Relaxed structures: BaLa2O2

Superlattices of BaLa2O2 and BaLu2O2 were built with (100) interfaces. Each has n planes of La and then n of Lu, and n was varied. Indices refer to the conventional cell of the ordered crystal (I4/mmm). Each stands free: its atoms and lattice relaxed, so the two kinds of layer share one in-plane lattice. The two pure crystals are given unstrained, in the same structure.

BaLa2O2 (I4/mmm), relaxed in SOGGA (VASP):
{"group": "I4/mmm", "cell": {"a": 4.128, "c": 19.218}, "sites": [["Ba", "2a", 0, 0, 0], ["La", "4e", 0, 0, 0.3092], ["O", "4d", 0, 0.5, 0.25]]}

BaLaLuO2 (P4/mmm), 1 + 1 superlattice, relaxed in PBEsol (VASP):
{"group": "P4/mmm", "cell": {"a": 4.022, "c": 18.214}, "sites": [["Ba", "1a", 0, 0, 0], ["Ba", "1d", 0.5, 0.5, 0.5], ["La", "2h", 0.5, 0.5, 0.2009], ["Lu", "2g", 0, 0, 0.316], ["O", "4i", 0, 0.5, 0.2697]]}

BaLaLuO2 (P4/mmm), 1 + 1 superlattice, relaxed in SOGGA (VASP):
{"group": "P4/mmm", "cell": {"a": 4.006, "c": 18.267}, "sites": [["Ba", "1a", 0, 0, 0], ["Ba", "1d", 0.5, 0.5, 0.5], ["La", "2h", 0.5, 0.5, 0.2007], ["Lu", "2g", 0, 0, 0.3161], ["O", "4i", 0, 0.5, 0.2693]]}

BaLaLuO2 (Pmmn), 2 + 2 superlattice, relaxed in PBEsol (VASP):
{"group": "Pmmn", "origin": 2, "cell": {"a": 4.011, "b": 18.02, "c": 8.036}, "sites": [["Ba", "2a", 0.25, 0.25, 0.3956], ["Ba", "2a", 0.25, 0.25, 0.855], ["La", "4e", 0.25, 0.5652, 0.8729], ["Lu", "4e", 0.25, 0.5533, 0.3772], ["O", "4e", 0.25, 0.0013, 0.6197], ["O", "4e", 0.25, 0.5014, 0.1311]]}

BaLaLuO2 (Pmmn), 2 + 2 superlattice, relaxed in SOGGA (VASP):
{"group": "Pmmn", "origin": 2, "cell": {"a": 3.998, "b": 18.174, "c": 8.012}, "sites": [["Ba", "2a", 0.25, 0.25, 0.3951], ["Ba", "2a", 0.25, 0.25, 0.8564], ["La", "4e", 0.25, 0.5646, 0.8726], ["Lu", "4e", 0.25, 0.5534, 0.3774], ["O", "4e", 0.25, 0.0014, 0.6196], ["O", "4e", 0.25, 0.5016, 0.1312]]}

BaLu2O2 (I4/mmm), relaxed in PBEsol (VASP):
{"group": "I4/mmm", "cell": {"a": 3.886, "c": 17.36}, "sites": [["Ba", "2a", 0, 0, 0], ["Lu", "4e", 0, 0, 0.3077], ["O", "4d", 0, 0.5, 0.25]]}

BaLu2O2 (I4/mmm), relaxed in SOGGA (VASP):
{"group": "I4/mmm", "cell": {"a": 3.872, "c": 17.399}, "sites": [["Ba", "2a", 0, 0, 0], ["Lu", "4e", 0, 0, 0.3079], ["O", "4d", 0, 0.5, 0.25]]}
